Crystal record: NaW2O4 (Fd-3m)

NaW2O4 was derived from LiMo2O4 (C2/c) by replacing Li by Na, then replacing Mo by W.

Method
VASP relaxed the cell in PBEsol, with PBE PAW potentials (O, Na_pv, W_sv), a 520 eV cutoff, Gaussian smearing of 0.1 eV.

Computing times, on virtual CPUs of a shared server
Method | k-points | One run
PBEsol (VASP) | 7×7×7 | 3.5 min on 1 CPU
MS2 (VASP) | 7×7×7 | 4.1 min on 2 CPUs
One run is the wall time to compute the 14-atom cell from scratch, at fixed geometry with those k-points, plus any analysis of its bands, orbitals and charges, which differs between methods.

The cell's proportions changed by 29% as it relaxed. A machine-learned potential finds that this structure, once disturbed, distorts and gains at least 24 meV per atom. The density of states is a broadened average over interpolated bands, and can be 20% or more from the value at the Fermi level itself. A review of the runs doubts the density of states, as the average over energy may be far from the value at the Fermi level itself, and can even change the other way.

Structure
{"space_group": "Fd-3m (No. 227, origin choice 1)", "abc_angstrom": [8.714, 8.714, 8.714], "angles": [90, 90, 90], "sites": [["Na", "8b", 0, 0, 0.5], ["O", "32e", 0.1357, 0.1357, 0.3643], ["W", "16c", 0.125, 0.125, 0.125]]}

Properties
Property | PBEsol
Formation energy (eV/atom) | −1.461
Volume per atom (Å³) | 11.82
Density of states within 0.4 eV of E_F (states/eV per atom) | 0.68

It has no band gap in PBEsol, and the states at the Fermi level are mainly W d. The machine-learned potential SevenNet-l3i5 has no result, as it relaxes the parent to another structure.